Computed properties of MnRu3Ga4 (P4/mmm)

MnRu3Ga4 was derived from MnFe3Al4 (P4/mmm) by replacing Al by Ga, then replacing Fe by Ru.

How was it computed?
Our DFT code relaxed the cell in PBEsol, with our DFT code's soft PAW datasets, plane waves to 420 eV, Gaussian smearing of 0.1 eV. A copy was also relaxed with the hybrid HSE06 (our DFT code) and the machine-learned potential PET-OMat-S.

Computing times, on virtual CPUs of a shared AMD EPYC server
Method | k-points | One run
PBEsol (our DFT code) | 12×12×3 | 63 s on 1 CPU
r2SCAN (GPAW) | 12×12×3 | not given
rMS-RPBEl (VASP) | 12×12×3 | not given
HSE06 (our DFT code) | 10×10×3 | 59 s on 8 CPUs
PET-OMat-S | n/a | under 1 s on 1 CPU
PBEsol+DMFT (w2dynamics) | 14×14×4 | not given
One run is the wall time to compute the 8-atom cell from scratch, at fixed geometry with those k-points, plus any analysis of its bands, orbitals and charges, which differs between methods. DMFT's k-points and times are for primitive cells, which can have fewer atoms, and one run covers its bands and all the iterations of its loop.

The formation energy's elemental references include antiferromagnetic fcc Mn. HSE06 tends to make a metal's bands too wide and its moments too large, so a GGA is often nearer to measurement. Bulk MnRu3Ga4 was computed with parallel spins. At its relaxed geometry under PBEsol, the lower of two antiparallel starts ends within 15 meV per magnetic atom, so the true order is left open.

Where are the atoms?
The crystal is tetragonal (P4/mmm). Its primitive cell in POSCAR format:
MnRu3Ga4
1.0
2.9938 0 0
0 2.9938 0
0 0 11.8317
Ga Mn Ru
4 1 3
Direct
0.5 0.5 0.1263
0.5 0.5 0.8737
0.5 0.5 0.374
0.5 0.5 0.626
0 0 0
0 0 0.5
0 0 0.2441
0 0 0.7559

What is known of its stability?
At 0 K, PBEsol finds no imaginary vibration at the zone centre, though HSE06 finds it unstable, with imaginary vibration at the zone centre (down to 41i cm⁻¹).

What does the calculation predict?
Formation energy (eV/atom): PBEsol gives −0.262, PET-OMat-S gives −0.233
Spin moment per atom (μB): PBEsol gives 0.31, HSE06 gives 0.53
Volume per atom (Å³): PBEsol gives 13.26, PET-OMat-S gives 14.01
Bulk modulus (GPa): PBEsol gives 191, PET-OMat-S gives 147

It has no band gap in PBEsol, and the states at the Fermi level are mainly Ru d. It has none in HSE06 either. r2SCAN in our DFT code has no result, as it relaxes the parent to another structure. Dynamical mean-field theory (PBEsol+DMFT in w2dynamics; U = 6 eV and J = 0.76 eV on Mn d; U = 4.7 eV and J = 0.62 eV on Ru d) describes the paramagnet at 600 K. Such results depend on U and J. The paramagnet is a bad metal, in which d electrons of Mn scatter too strongly to form quasiparticles, so it has no mass enhancement. It has unscreened d moments of up to 2.8 μB.